Computed properties of ScGe2GaSe5 (P3m1)

ScGe2GaSe5 was built from ScGe2SbTe5 (P3m1; itself made from Ge2Sb2Te5 by substitution) by replacing Sb by Ga, then replacing Te by Se.

We optimised the atoms and lattice with plane-wave rVV10 in VASP, keeping the symmetry. For comparison we relaxed it with LDA (our DFT code).

Computing times, on virtual CPUs of a shared Intel Xeon (Granite Rapids) server
Method | k-points | One run
rVV10 (VASP) | 9×9×2 | not given
LDA (our DFT code) | 9×9×2 | 24 s on 1 CPU
r2SCAN (our DFT code) | 9×9×2 | 5 min on 2 CPUs
One run is the wall time to compute the 9-atom cell from scratch, at fixed geometry with those k-points, plus any analysis of its bands, orbitals and charges, which differs between methods.

A machine-learned potential finds that this structure, once disturbed, distorts and gains at least 30 meV per atom. The density of states is a broadened average over interpolated bands, and can be 20% or more from the value at the Fermi level itself. The orbitals' densities at the program's own Fermi level add up to more than the rVV10 density of states. Two such values in three are over 10% too low, and some by half. The geometry comes from the rVV10 functional, which tends to make lattice constants too large, by up to about 3%.

The crystal is trigonal (P3m1). Its primitive cell in POSCAR format:
ScGe2GaSe5
1.0
-1.9713 -3.4144 0
3.9426 0 0
0 0 15.918
Sc Ge Ga Se
1 2 1 5
Direct
0 0 0.326
0.3333 0.6667 0.1025
0.6667 0.3333 0.8879
0 0 0.6679
0 0 0.0021
0.6667 0.3333 0.2177
0.3333 0.6667 0.7892
0.3333 0.6667 0.4126
0.6667 0.3333 0.5942

Property | Method and value
Formation energy (eV/atom) | rVV10 gives −0.667, LDA gives −0.683
Volume per atom (Å³) | rVV10 gives 23.81, LDA gives 21.32
Density of states at E_F (states/eV per atom) | rVV10 gives 0.11, LDA gives 0.10

It has no band gap in rVV10.

At 0 K, rVV10 in our DFT code finds a vibration that is very soft or unstable.